Crystal record: KHg2PSe4 (I222)

KHg2PSe4 was derived from KAu2PSe4 (I222) by replacing Au by Hg.

How was it computed?
We optimised the atoms and lattice with plane-wave r2SCAN in VASP, keeping the symmetry. For comparison we relaxed it with the hybrid HSE06 (VASP) and PBEsol (VASP).

Computing times, on virtual CPUs of a shared Intel Xeon server
Method | k-points | One run
r2SCAN (VASP) | 5×5×5 | not given
r2SCAN (GPAW) | 5×5×5 | 5.2 min on 6 CPUs
PBEsol (VASP) | 5×5×5 | not given
rSCAN (GPAW) | 5×5×5 | 4.1 min on 4 CPUs
MGGAC (VASP) | 5×5×5 | not given
HSE06 (VASP) | 3×3×3 | not given
HSEsol (VASP) | 3×3×3 | not given
One run is the wall time to compute the 8-atom cell from scratch, at fixed geometry with those k-points, plus any analysis of its bands, orbitals and charges, which differs between methods. Semilocal runs correct the energies, forces and stresses of HSE06 (VASP) and HSEsol (VASP) for a coarse k-mesh, and a single run's time leaves them out.

The cell's proportions changed by 62% as it relaxed. A machine-learned potential finds that this structure, once disturbed, distorts and gains at least 11 meV per atom. Spin-orbit coupling is left out of the properties listed below, though the crystal holds Hg. The formation energy's elemental references include orthorhombic P. The HSE06 k-mesh is coarse, which can put its gap about 0.05 eV off.

Where are the atoms?
data_KHg2PSe4
_symmetry_space_group_name_H-M 'I222'
_symmetry_Int_Tables_number 23
_cell_length_a 6.431
_cell_length_b 8.059
_cell_length_c 8.678
_cell_angle_alpha 90
_cell_angle_beta 90
_cell_angle_gamma 90
loop_
_atom_site_label
_atom_site_fract_x
_atom_site_fract_y
_atom_site_fract_z
P1 0 0.5 0
K1 0 0 0
Se1 0.1995 0.3498 0.155
Hg1 0.5 0.1687 0

P has 4 Se at 2.22 Å.

What does the calculation predict?
Band gap (eV): r2SCAN gives 0.56, HSE06 gives 0.94, PBEsol gives 0.31
Formation energy (eV/atom): r2SCAN gives −0.429, HSE06 gives −0.415, PBEsol gives −0.334
Volume per atom (Å³): r2SCAN gives 28.11, HSE06 gives 28.43, PBEsol gives 26.98
Harmonic-mean electron mass (m_e): r2SCAN gives 0.133, HSE06 gives 0.153, PBEsol gives 0.098
Harmonic-mean hole mass (m_e): r2SCAN gives 0.33, HSE06 gives 0.32
Highest TO phonon at Γ (cm⁻¹): PBEsol gives 406

In r2SCAN the gap is indirect.

What is known of its stability?
At 0 K, PBEsol finds it unstable, with imaginary vibration at the zone centre (down to 31i cm⁻¹).